Hexagonal MoRh3Co2 from first principles

MoRh3Co2 was derived from MoRu3Co2 (P-6m2; itself made from Ru by substitution) by replacing Ru by Cu, then replacing Cu by Rh.

Method
r2SCAN: meta-GGA DFT (VASP), gave the structure
PBEsol: plane-wave DFT (VASP), relaxed for itself
PBEsol+SOC: plane-wave DFT (VASP), at the r2SCAN geometry

Computing times, on virtual CPUs of a shared Intel Xeon server
Method | k-points | One run
r2SCAN (VASP) | 16×16×3 | not given
PBEsol (VASP) | 16×16×3 | not given
PBEsol+SOC (VASP) | 16×16×3 | not given
LAK (VASP) | 16×16×3 | not given
HLE17 (VASP) | 16×16×3 | not given
PBEsol+DMFT (w2dynamics) | 24×24×4 | 17 min on 16 CPUs
One run is the wall time to compute the 6-atom cell from scratch, at fixed geometry with those k-points, plus any analysis of its bands, orbitals and charges, which differs between methods. DMFT's k-points and times are for primitive cells, which can have fewer atoms, and one run covers its bands and all the iterations of its loop.

r2SCAN tends to overstate a metal's moments. The density of states is a broadened average over interpolated bands, and can be 20% or more from the value at the Fermi level itself. Bulk MoRh3Co2 was computed with parallel spins. At its relaxed geometry under PBEsol, the lower of two antiparallel starts ends within 15 meV per magnetic atom, so the true order is left open.

Structure
The crystal is hexagonal (P-6m2). Its primitive cell in JSON:
{"lattice_angstrom": [[2.7035, 0.0, 0.0], [-1.3518, 2.3413, 0.0], [0.0, 0.0, 12.6289]], "species": ["Co", "Co", "Mo", "Rh", "Rh", "Rh"], "fractional": [[0.0, 0.0, 0.6603], [0.0, 0.0, 0.3397], [0.0, 0.0, 0.0], [0.3333, 0.6667, 0.8269], [0.3333, 0.6667, 0.1731], [0.3333, 0.6667, 0.5]]}

Properties
Method | Formation energy (eV/atom) | Spin moment per atom (μB) | Volume per atom (Å³) | Density of states at E_F (states/eV per atom)
r2SCAN | −0.016 | 0.80 | 13.32 | 0.74
PBEsol | 0.004 | 0.69 | 12.98 | 0.95
PBEsol+SOC | n/a | 0.70 | n/a | 0.95

It has no band gap in r2SCAN, and the states at the Fermi level are mainly Rh d and Co d. Dynamical mean-field theory (PBEsol+DMFT in w2dynamics; U = 7.3 eV and J = 0.88 eV on Co d; U = 3.2 eV and J = 0.53 eV on Mo d; U = 4.5 eV and J = 0.67 eV on Rh d) describes the paramagnet at 600 K. Such results depend on U and J. The paramagnet is a metal whose quasiparticles are damped, so its mass enhancement is rough. It has a mass enhancement of 2.4 and unscreened d moments of up to 1.1 μB.

Stability
At 0 K, the machine-learned potential PET-OMat-S finds no imaginary vibration at the zone centre.